Relaxed structures: CaSeO3

In CaSeO3, one Se atom in 8 was replaced by In or Sb. All runs used one cell of 40 atoms, in which the atoms and the lattice relaxed.

CaSeO3 (P21/c), relaxed in r2SCAN+D4:
{"group": "P2_1/c", "cell": {"a": 6.35, "b": 6.774, "c": 8.157, "beta": 127.25}, "sites": [["Ca", "4e", 0.1491, 0.6292, 0.8745], ["O", "4e", 0.0849, 0.1848, 0.48], ["O", "4e", 0.2133, 0.5277, 0.4319], ["O", "4e", 0.3971, 0.0854, 0.3137], ["Se", "4e", 0.3569, 0.1636, 0.0986]]}

In substituting for Se in CaSeO3 (P21/c), 1 in 8, spin-polarized, relaxed in HSE06:
40
Lattice="4.8905 0.2301 -6.6709 6.285 -6.617 0.196 -6.5471 -6.8637 0.0868" pbc="T T T"
O 4.118 -4.495 -6.428
O 5.51 -1.955 -6.375
O 3.041 -6.783 -6.185
Se 0.17 -7.694 -5.89
Se 6.604 -7.558 -5.91
O 9.566 -6.507 -5.942
Ca 3.234 -2.366 -5.761
Ca 3.212 -9.07 -5.672
O 1.413 -10.595 -5.12
O 1.013 -3.629 -5.09
O -0.448 -6.97 -4.488
O 5.93 -6.907 -4.491
Ca 3.862 -5.863 -4.157
Ca -2.508 -5.976 -4.017
O 4.527 -10.382 -3.945
Se 0.57 -10.994 -3.713
Se 0.224 -4.138 -3.723
O 4.028 -3.599 -3.661
O 2.903 -7.834 -3.64
O 3.086 -1.241 -3.489
O 1.657 -12.028 -2.868
O 1.434 -5.043 -2.885
O 0.703 -9.691 -2.674
O 0.134 -2.823 -2.622
Se 4.114 -2.305 -2.601
Ca 0.865 -7.387 -2.513
In 4.158 -8.852 -2.434
Ca 7.279 -7.251 -2.39
O -1.225 -6.186 -1.975
O 5.046 -6.683 -1.891
O 3.18 -2.72 -1.268
O 3.411 -9.574 -0.751
Ca 1.472 -10.831 -0.556
Se 4.478 -5.7 -0.58
Ca 1.437 -4.199 -0.603
Se -1.947 -5.689 -0.536
O -4.915 -6.738 -0.405
O 1.606 -6.552 -0.391
O -0.884 -11.392 -0.287
O 0.508 -8.813 0.161

In substituting for Se in CaSeO3 (P21/c), 1 in 8, spin-polarized, relaxed in PBEsol:
40
Lattice="4.8419 0.2064 -6.6242 6.1882 -6.56 0.1478 -6.4559 -6.8129 0.0829" pbc="T T T"
O 5.437 -1.929 -6.369
O 4.095 -4.461 -6.338
O 2.984 -6.756 -6.154
Se 6.54 -7.547 -5.902
O 9.384 -6.501 -5.933
Se 0.221 -7.634 -5.847
Ca 3.177 -9.029 -5.673
Ca 3.216 -2.359 -5.699
O 1.386 -10.552 -5.174
O 1.04 -3.621 -5.102
O 5.828 -6.932 -4.454
O -0.421 -6.887 -4.437
Ca 3.772 -5.832 -4.133
O 4.498 -10.292 -3.993
Ca -2.487 -5.911 -4.016
Se 0.504 -10.963 -3.763
O 2.814 -7.818 -3.665
Se 0.259 -4.175 -3.719
O 4.044 -3.58 -3.621
O 3.055 -1.216 -3.492
O 1.624 -11.963 -2.871
O 1.531 -5.07 -2.895
O 0.595 -9.639 -2.715
Se 4.117 -2.255 -2.568
In 4.13 -8.792 -2.465
Ca 0.859 -7.37 -2.466
O 0.187 -2.877 -2.543
Ca 7.183 -7.233 -2.388
O 4.956 -6.627 -1.954
O -1.177 -6.087 -2.002
O 3.158 -2.661 -1.216
O 3.337 -9.493 -0.776
Ca 1.416 -10.757 -0.634
Se 4.357 -5.639 -0.619
Ca 1.402 -4.145 -0.643
Se -1.94 -5.606 -0.547
O -4.801 -6.632 -0.42
O 1.62 -6.466 -0.406
O -0.885 -11.289 -0.288
O 0.467 -8.732 0.027

In substituting for Se in CaSeO3 (P21/c), 1 in 8, spin-polarized, relaxed in r2SCAN:
40
Lattice="4.8872 0.1949 -6.6625 6.2125 -6.6033 0.1113 -6.4769 -6.853 0.0991" pbc="T T T"
O 4.127 -4.493 -6.386
O 5.489 -1.957 -6.421
O 3.058 -6.801 -6.221
O 9.48 -6.53 -6.025
Se 6.565 -7.601 -5.938
Se 0.223 -7.699 -5.849
Ca 3.201 -9.081 -5.733
Ca 3.243 -2.369 -5.743
O 1.435 -10.644 -5.191
O 1.082 -3.659 -5.107
O 5.839 -7.038 -4.494
O -0.436 -6.998 -4.444
Ca 3.806 -5.865 -4.17
O 4.509 -10.349 -4.051
Ca -2.473 -5.943 -4.027
Se 0.547 -11.043 -3.794
O 2.84 -7.855 -3.695
Se 0.295 -4.196 -3.736
O 4.039 -3.597 -3.64
O 3.096 -1.223 -3.513
O 1.641 -12.057 -2.909
O 1.527 -5.111 -2.92
O 0.648 -9.726 -2.758
O 0.213 -2.904 -2.581
Se 4.128 -2.279 -2.597
In 4.169 -8.843 -2.525
Ca 0.869 -7.44 -2.472
Ca 7.245 -7.299 -2.407
O 5.01 -6.674 -1.987
O -1.157 -6.106 -2
O 3.151 -2.66 -1.264
O 3.365 -9.532 -0.839
Ca 1.448 -10.827 -0.654
Se 4.404 -5.682 -0.678
Se -1.923 -5.644 -0.558
Ca 1.418 -4.179 -0.643
O -4.842 -6.677 -0.36
O 1.581 -6.504 -0.376
O -0.89 -11.353 -0.348
O 0.485 -8.793 0.013

In substituting for Se in CaSeO3 (P21/c), 1 in 8, spin-polarized, relaxed in r2SCAN+D4:
40
Lattice="4.8638 0.1883 -6.6417 6.1638 -6.5763 0.0916 -6.4352 -6.8333 0.1004" pbc="T T T"
O 4.107 -4.477 -6.36
O 5.459 -1.949 -6.417
O 3.039 -6.781 -6.216
O 9.407 -6.509 -6.03
Se 6.526 -7.588 -5.924
Se 0.234 -7.68 -5.822
Ca 3.177 -9.053 -5.733
Ca 3.228 -2.36 -5.724
O 1.43 -10.63 -5.192
O 1.092 -3.661 -5.098
O 5.792 -7.042 -4.48
O -0.436 -6.988 -4.421
Ca 3.77 -5.843 -4.164
O 4.495 -10.313 -4.07
Ca -2.462 -5.918 -4.025
Se 0.529 -11.024 -3.802
O 2.807 -7.835 -3.701
Se 0.303 -4.2 -3.73
O 4.029 -3.581 -3.624
O 3.082 -1.213 -3.511
O 1.622 -12.027 -2.906
O 1.541 -5.111 -2.916
O 0.622 -9.703 -2.774
O 0.224 -2.914 -2.568
Se -2.321 -9.093 -2.489
In 4.149 -8.81 -2.543
Ca 0.861 -7.428 -2.454
Ca 7.202 -7.287 -2.396
O 4.972 -6.643 -2.003
O -1.143 -6.065 -2.003
O 3.126 -2.631 -1.261
O 3.333 -9.489 -0.861
Ca 1.428 -10.793 -0.674
Se 4.357 -5.653 -0.7
Ca 1.408 -4.165 -0.651
Se -1.918 -5.612 -0.563
O -0.897 -11.306 -0.362
O 1.569 -6.476 -0.37
O -4.803 -6.644 -0.344
O 0.472 -8.761 -0.016

Sb substituting for Se in CaSeO3 (P21/c), 1 in 8, spin-polarized, relaxed in HSE06:
40
Lattice="4.9397 0.0312 -6.5767 6.4643 -6.8009 0.0738 -6.4807 -6.8161 -0.0208" pbc="T T T"
O 4.267 -4.663 -6.43
O 3.234 -6.985 -6.138
O 9.734 -6.92 -6.002
Se 0.277 -7.874 -5.949
Se 6.727 -7.868 -5.897
Ca 3.323 -9.358 -5.812
Ca 3.346 -2.516 -5.734
O 1.409 -10.767 -5.293
O 1.398 -3.894 -5.224
O -0.447 -7.313 -4.529
O 5.96 -7.342 -4.477
Ca -2.397 -5.964 -4.099
Ca 4.008 -5.936 -4.101
O 4.209 -10.479 -3.95
Se 0.694 -11.267 -3.847
Se 0.613 -4.458 -3.846
O 4.2 -3.599 -3.721
O 3.025 -7.957 -3.483
O 3.143 -1.29 -3.397
O 1.83 -12.324 -3.127
O 1.789 -5.4 -3.05
O 0.87 -9.981 -2.776
O 0.585 -3.148 -2.757
Se -2.215 -9.141 -2.65
Sb 4.307 -9.099 -2.673
Ca 0.898 -7.613 -2.478
Ca 7.42 -7.605 -2.41
O 5.331 -6.473 -1.999
O -1.053 -6.223 -2.036
O 3.447 -2.85 -1.251
O 3.572 -9.681 -1.032
Ca 1.626 -11.037 -0.707
Ca 1.556 -4.262 -0.749
Se 4.645 -5.764 -0.612
Se -1.812 -5.713 -0.615
O -4.783 -6.627 -0.469
O 1.665 -6.621 -0.409
O -0.671 -11.471 -0.11
O 0.66 -8.948 -0.043
O 0.656 -2.129 -0.036

Sb substituting for Se in CaSeO3 (P21/c), 1 in 8, spin-polarized, relaxed in PBEsol:
40
Lattice="4.8368 0.0322 -6.507 6.3473 -6.7513 0.0872 -6.3802 -6.7823 -0.0449" pbc="T T T"
O 4.187 -4.627 -6.331
O 3.107 -6.946 -6.07
Se 0.287 -7.844 -5.904
O 9.47 -6.889 -5.909
Se 6.627 -7.847 -5.842
Ca 3.242 -9.289 -5.723
Ca 3.275 -2.497 -5.666
O 1.344 -10.708 -5.277
O 1.332 -3.869 -5.205
O -0.452 -7.271 -4.469
O 5.852 -7.313 -4.394
Ca -2.39 -5.918 -4.103
Ca 3.909 -5.9 -4.079
O 4.178 -10.419 -3.928
Se 0.543 -4.467 -3.817
Se 6.988 -4.444 -3.776
O 4.169 -3.585 -3.697
O 2.943 -7.933 -3.504
O 3.062 -1.277 -3.398
O 1.788 -12.245 -3.055
O 1.77 -5.369 -2.995
O 0.745 -9.915 -2.744
O 0.504 -3.133 -2.702
Se -2.157 -9.069 -2.644
Sb 4.296 -9.011 -2.648
Ca 0.885 -7.584 -2.438
Ca 7.295 -7.559 -2.339
O -1.05 -6.178 -2.059
O 5.208 -6.426 -1.997
O 3.39 -2.821 -1.205
O 3.501 -9.612 -1.009
Ca 1.516 -4.235 -0.752
Ca 1.581 -10.968 -0.74
Se -1.824 -5.653 -0.624
Se 4.509 -5.702 -0.587
O -4.653 -6.57 -0.496
O 1.682 -6.566 -0.418
O -0.663 -11.412 -0.064
O 0.617 -8.888 -0.097
O 0.629 -2.101 -0.081

Sb substituting for Se in CaSeO3 (P21/c), 1 in 8, spin-polarized, relaxed in r2SCAN:
40
Lattice="4.9217 0.0241 -6.5691 6.3931 -6.7958 0.0306 -6.4158 -6.817 0.0028" pbc="T T T"
O 4.261 -4.653 -6.408
O 3.222 -6.988 -6.153
O 9.633 -6.929 -6.05
Se 0.312 -7.893 -5.913
Se 6.698 -7.892 -5.894
Ca 3.309 -9.343 -5.793
Ca 3.345 -2.507 -5.714
O 1.425 -10.792 -5.308
O 1.431 -3.927 -5.233
O 5.906 -7.372 -4.47
O -0.445 -7.349 -4.491
Ca -2.362 -5.95 -4.101
Ca 3.977 -5.925 -4.125
O 4.187 -10.478 -3.95
Se 0.621 -4.487 -3.856
Se 7.095 -4.473 -3.866
O 4.187 -3.597 -3.712
O 2.998 -7.963 -3.525
O 3.123 -1.274 -3.416
O 1.826 -12.334 -3.11
O 1.802 -5.426 -3.038
O 0.836 -9.987 -2.794
O 0.598 -3.163 -2.762
Sb 4.299 -9.081 -2.683
Se -2.166 -9.125 -2.62
Ca 0.905 -7.638 -2.457
Ca 7.362 -7.622 -2.42
O -1.009 -6.196 -2.052
O 5.295 -6.435 -2.049
O 3.399 -2.822 -1.247
O 3.51 -9.648 -1.049
Ca 1.54 -4.273 -0.77
Ca 1.606 -11.046 -0.748
Se 4.576 -5.741 -0.656
Se -1.8 -5.694 -0.634
O -4.72 -6.615 -0.429
O 1.661 -6.617 -0.406
O -0.668 -11.461 -0.084
O 0.64 -8.953 -0.081
O 0.641 -2.128 -0.078

Sb substituting for Se in CaSeO3 (P21/c), 1 in 8, spin-polarized, relaxed in r2SCAN+D4:
40
Lattice="4.8959 0.0246 -6.5511 6.3441 -6.7725 0.0196 -6.3721 -6.7988 0.0109" pbc="T T T"
O 4.24 -4.633 -6.387
O 3.198 -6.963 -6.142
O 9.555 -6.903 -6.046
Se 0.324 -7.876 -5.885
Se 6.663 -7.876 -5.876
Ca 3.287 -9.307 -5.77
Ca 3.329 -2.492 -5.69
O 1.42 -10.77 -5.296
O 1.434 -3.927 -5.221
O 5.868 -7.358 -4.455
O -0.441 -7.338 -4.468
Ca -2.342 -5.926 -4.091
Ca 3.95 -5.902 -4.121
O 4.169 -10.443 -3.939
Se 7.039 -4.467 -3.867
Se 0.616 -4.485 -3.849
O 4.173 -3.586 -3.697
O 2.975 -7.94 -3.531
O 3.107 -1.267 -3.419
O 1.814 -12.3 -3.094
O 1.796 -5.415 -3.023
O 0.815 -9.96 -2.792
O 0.591 -3.157 -2.76
Sb 4.281 -9.042 -2.678
Se -2.141 -9.091 -2.604
Ca 0.902 -7.623 -2.442
Ca 7.315 -7.602 -2.414
O 5.253 -6.409 -2.055
O -0.998 -6.169 -2.05
O 3.368 -2.799 -1.244
O 3.475 -9.603 -1.051
Ca 1.593 -11.016 -0.757
Ca 1.528 -4.264 -0.775
Se 4.531 -5.714 -0.667
Se -1.795 -5.668 -0.637
O -4.679 -6.597 -0.413
O 1.657 -6.598 -0.4
O -0.669 -11.424 -0.08
O 0.629 -8.928 -0.088
O 0.634 -2.122 -0.085
